Relaxed structures: K3MoO3F3

The amount of Ta in K3MoO3F3 was varied, by putting it in place of one Mo atom in cells of 70 and 40 atoms. In each cell the atoms and the lattice relaxed.

Ta substituting for Mo in K3MoO3F3 (R3), 14.3% Ta, spin-polarized, relaxed in HSE06:
{"group": "R3", "cell": {"a": 16.563, "c": 15.52}, "sites": [["F", "9b", 0.0117, 0.4328, 0.3198], ["F", "9b", 0.0438, 0.6719, 0.9831], ["F", "9b", 0.0438, 0.5142, 0.9836], ["F", "9b", 0.0577, 0.2449, 0.9832], ["F", "9b", 0.1064, 0.061, 0.6449], ["F", "9b", 0.1362, 0.1315, 0.3185], ["F", "9b", 0.188, 0.1007, 0.9826], ["K", "3a", 0, 0, 0.2325], ["K", "3a", 0, 0, 0.496], ["K", "3a", 0, 0, 0.9896], ["K", "9b", 0.0478, 0.81, 0.172], ["K", "9b", 0.0487, 0.8107, 0.9023], ["K", "9b", 0.0511, 0.8067, 0.6688], ["K", "9b", 0.1389, 0.4246, 0.5064], ["K", "9b", 0.1435, 0.4289, 0.0016], ["K", "9b", 0.1441, 0.4285, 0.2365], ["Mo", "9b", 0.0481, 0.8096, 0.4125], ["Mo", "9b", 0.1427, 0.4298, 0.7459], ["O", "9b", 0.0059, 0.1318, 0.1245], ["O", "9b", 0.0126, 0.2995, 0.1289], ["O", "9b", 0.0554, 0.1126, 0.796], ["O", "9b", 0.0811, 0.1879, 0.4614], ["O", "9b", 0.0994, 0.7508, 0.4596], ["O", "9b", 0.1528, 0.7283, 0.1272], ["O", "9b", 0.1779, 0.805, 0.7951], ["Ta", "3a", 0, 0, 0.7366]]}

Ta substituting for Mo in K3MoO3F3 (R3), 14.3% Ta, spin-polarized, relaxed in PBEsol:
{"group": "R3", "cell": {"a": 16.421, "c": 15.354}, "sites": [["F", "9b", 0.0122, 0.433, 0.3191], ["F", "9b", 0.0432, 0.6717, 0.9822], ["F", "9b", 0.0445, 0.5136, 0.9826], ["F", "9b", 0.0585, 0.2456, 0.9822], ["F", "9b", 0.1069, 0.0622, 0.6439], ["F", "9b", 0.1363, 0.1307, 0.3181], ["F", "9b", 0.1874, 0.1006, 0.9814], ["K", "3a", 0, 0, 0.233], ["K", "3a", 0, 0, 0.4959], ["K", "3a", 0, 0, 0.9917], ["K", "9b", 0.0479, 0.8103, 0.1717], ["K", "9b", 0.0485, 0.8107, 0.9019], ["K", "9b", 0.0515, 0.8069, 0.6694], ["K", "9b", 0.1385, 0.4246, 0.5057], ["K", "9b", 0.1435, 0.4286, 0.0029], ["K", "9b", 0.1444, 0.4286, 0.2369], ["Mo", "9b", 0.0482, 0.8096, 0.4124], ["Mo", "9b", 0.1428, 0.4301, 0.7457], ["O", "9b", 0.007, 0.1303, 0.1249], ["O", "9b", 0.0141, 0.3014, 0.1299], ["O", "9b", 0.0558, 0.1147, 0.7957], ["O", "9b", 0.0791, 0.1871, 0.4625], ["O", "9b", 0.101, 0.7498, 0.46], ["O", "9b", 0.1533, 0.7301, 0.1283], ["O", "9b", 0.176, 0.8039, 0.796], ["Ta", "3a", 0, 0, 0.7365]]}

Ta substituting for Mo in K3MoO3F3 (R3), 14.3% Ta, spin-polarized, relaxed in r2SCAN:
{"group": "R3", "cell": {"a": 16.497, "c": 15.205}, "sites": [["F", "9b", 0.0139, 0.4289, 0.3236], ["F", "9b", 0.0451, 0.5148, 0.9822], ["F", "9b", 0.0464, 0.6744, 0.9813], ["F", "9b", 0.0581, 0.245, 0.9815], ["F", "9b", 0.105, 0.0685, 0.6415], ["F", "9b", 0.1338, 0.1293, 0.3209], ["F", "9b", 0.193, 0.1035, 0.9802], ["K", "3a", 0, 0, 0.2331], ["K", "3a", 0, 0, 0.4906], ["K", "3a", 0, 0, 0.9844], ["K", "9b", 0.0478, 0.811, 0.1696], ["K", "9b", 0.0491, 0.8128, 0.9001], ["K", "9b", 0.0553, 0.8052, 0.6641], ["K", "9b", 0.1336, 0.4189, 0.5039], ["K", "9b", 0.1435, 0.428, 0.9996], ["K", "9b", 0.1485, 0.431, 0.2402], ["Mo", "9b", 0.0485, 0.8091, 0.4138], ["Mo", "9b", 0.1426, 0.4318, 0.7475], ["O", "9b", 0.0063, 0.1271, 0.1227], ["O", "9b", 0.0193, 0.2993, 0.1342], ["O", "9b", 0.0491, 0.1134, 0.7958], ["O", "9b", 0.0814, 0.1914, 0.4659], ["O", "9b", 0.0998, 0.7474, 0.4592], ["O", "9b", 0.1526, 0.7286, 0.1308], ["O", "9b", 0.1794, 0.8062, 0.7994], ["Ta", "3a", 0, 0, 0.7354]]}

Ta substituting for Mo in K3MoO3F3 (R3), 25% Ta, spin-polarized, relaxed in HSE06:
{"group": "R3", "cell": {"a": 12.544, "c": 15.524}, "sites": [["F", "9b", 0.0179, 0.1303, 0.6459], ["F", "9b", 0.0256, 0.6311, 0.6519], ["F", "9b", 0.0369, 0.2304, 0.9829], ["F", "9b", 0.1959, 0.4675, 0.9851], ["K", "3a", 0, 0, 0.2331], ["K", "3a", 0, 0, 0.4976], ["K", "3a", 0, 0, 0.9892], ["K", "9b", 0.0062, 0.5046, 0.0023], ["K", "9b", 0.1665, 0.8325, 0.5695], ["K", "9b", 0.1675, 0.83, 0.8399], ["Mo", "9b", 0.0004, 0.4992, 0.7463], ["O", "9b", 0.0584, 0.3653, 0.1262], ["O", "9b", 0.0622, 0.868, 0.1276], ["O", "9b", 0.1354, 0.6968, 0.1289], ["O", "9b", 0.1406, 0.112, 0.7969], ["Ta", "3a", 0, 0, 0.7374]]}

Ta substituting for Mo in K3MoO3F3 (R3), 25% Ta, spin-polarized, relaxed in PBEsol:
{"group": "R3", "cell": {"a": 12.439, "c": 15.357}, "sites": [["F", "9b", 0.0171, 0.1307, 0.6452], ["F", "9b", 0.0252, 0.6314, 0.651], ["F", "9b", 0.0361, 0.2291, 0.9819], ["F", "9b", 0.195, 0.4678, 0.9842], ["K", "3a", 0, 0, 0.2336], ["K", "3a", 0, 0, 0.4979], ["K", "3a", 0, 0, 0.9917], ["K", "9b", 0.0059, 0.5047, 0.003], ["K", "9b", 0.1663, 0.8324, 0.5694], ["K", "9b", 0.1674, 0.8298, 0.8395], ["Mo", "9b", 0.0005, 0.4989, 0.746], ["O", "9b", 0.0558, 0.3656, 0.1269], ["O", "9b", 0.0603, 0.8688, 0.1282], ["O", "9b", 0.1352, 0.6947, 0.1298], ["O", "9b", 0.143, 0.1145, 0.7969], ["Ta", "3a", 0, 0, 0.7376]]}

Ta substituting for Mo in K3MoO3F3 (R3), 25% Ta, spin-polarized, relaxed in r2SCAN:
{"group": "R3", "cell": {"a": 12.503, "c": 15.213}, "sites": [["F", "9b", 0.016, 0.1297, 0.6441], ["F", "9b", 0.0266, 0.6319, 0.6522], ["F", "9b", 0.0367, 0.231, 0.9814], ["F", "9b", 0.1977, 0.4687, 0.9851], ["K", "3a", 0, 0, 0.2343], ["K", "3a", 0, 0, 0.4945], ["K", "3a", 0, 0, 0.9864], ["K", "9b", 0.0068, 0.5054, 0.999], ["K", "9b", 0.1663, 0.8324, 0.5701], ["K", "9b", 0.1674, 0.8283, 0.8376], ["Mo", "9b", 0.0008, 0.4985, 0.7476], ["O", "9b", 0.0565, 0.3667, 0.1278], ["O", "9b", 0.0632, 0.8719, 0.1299], ["O", "9b", 0.1342, 0.6965, 0.1326], ["O", "9b", 0.1415, 0.1141, 0.7975], ["Ta", "3a", 0, 0, 0.7373]]}

Ta substituting for Mo in K3MoO3F3 (R3), 25% Ta, spin-polarized, relaxed in r2SCAN+rVV10:
{"group": "R3", "cell": {"a": 12.446, "c": 14.976}, "sites": [["F", "9b", 0.0145, 0.1294, 0.6427], ["F", "9b", 0.027, 0.6324, 0.6526], ["F", "9b", 0.0369, 0.2309, 0.9806], ["F", "9b", 0.1976, 0.0625, 0.3184], ["K", "3a", 0, 0, 0.2354], ["K", "3a", 0, 0, 0.492], ["K", "3a", 0, 0, 0.9848], ["K", "9b", 0.0073, 0.5059, 0.9971], ["K", "9b", 0.1663, 0.8323, 0.5706], ["K", "9b", 0.1672, 0.8273, 0.8355], ["Mo", "9b", 0.001, 0.498, 0.7485], ["O", "9b", 0.055, 0.3669, 0.1286], ["O", "9b", 0.0639, 0.8737, 0.1316], ["O", "9b", 0.1342, 0.6968, 0.1349], ["O", "9b", 0.1418, 0.1152, 0.7983], ["Ta", "3a", 0, 0, 0.737]]}
